Relaxed structures: SnO2

In SnO2, every O atom was replaced by S or Se. Each began in the structure of SnO2, and the atoms and the lattice relaxed within its symmetry.

SnS2 (I4/m), unstable to distortion according to a learned potential, relaxed in PBEsol (VASP):
{"group": "I4/m", "cell": {"a": 13.093, "c": 3.716}, "sites": [["S", "8h", 0.0417, 0.6699, 0.5], ["S", "8h", 0.1454, 0.1955, 0], ["Sn", "8h", 0.1586, 0.3298, 0.5]]}

SnSe2 (I4/m), unstable to distortion according to a learned potential, relaxed in PBEsol (VASP):
{"group": "I4/m", "cell": {"a": 13.758, "c": 3.904}, "sites": [["Se", "8h", 0.04, 0.6873, 0.5], ["Se", "8h", 0.1436, 0.1942, 0], ["Sn", "8h", 0.1594, 0.3303, 0.5]]}
